Crystal record: BaPd2Zn5 (Immm)

BaPd2Zn5 was derived from BaPd2Al5 (Immm) by replacing Al by Zn.

Method
r2SCAN: meta-GGA DFT (VASP), gave the structure
PBEsol: plane-wave DFT (VASP), relaxed for itself
PET-OMat-S: machine-learned potential, relaxed for itself

Computing times, on virtual CPUs of a shared Intel Xeon server
Method | k-points | One run
r2SCAN (VASP) | 10×10×10 | not given
r2SCAN (GPAW) | 10×10×10 | 20 min on 8 CPUs
PBEsol (VASP) | 10×10×10 | not given
PET-OMat-S | n/a | under 1 s on 1 CPU
One run is the wall time to compute the 8-atom cell from scratch, at fixed geometry with those k-points, plus any analysis of its bands, orbitals and charges, which differs between methods.

The density of states is a broadened average over interpolated bands, and can be 20% or more from the value at the Fermi level itself.

Structure
The crystal is orthorhombic (Immm). Its primitive cell in extended XYZ format, in Å:
8
Lattice="-2.0728 3.6792 5.0915 2.0728 -3.6792 5.0915 2.0728 3.6792 -5.0915" pbc="T T T"
Zn 0 3.679 0
Zn 0 1.329 3.523
Zn 2.073 2.35 1.569
Zn 2.073 2.35 -1.569
Zn 0 1.329 6.66
Pd 2.073 0 2.624
Pd 0 3.679 2.467
Ba 0 0 0

Stability
At 0 K, PET-OMat-S finds a vibration that is very soft or unstable.

Properties
Method | Formation energy (eV/atom) | Volume per atom (Å³) | Bulk modulus (GPa) | Density of states at E_F (states/eV per atom)
r2SCAN | −0.359 | 19.41 | n/a | 0.43
PBEsol | −0.326 | 18.74 | n/a | 0.44
PET-OMat-S | −0.368 | 20.45 | 36 | n/a

It has no band gap in r2SCAN.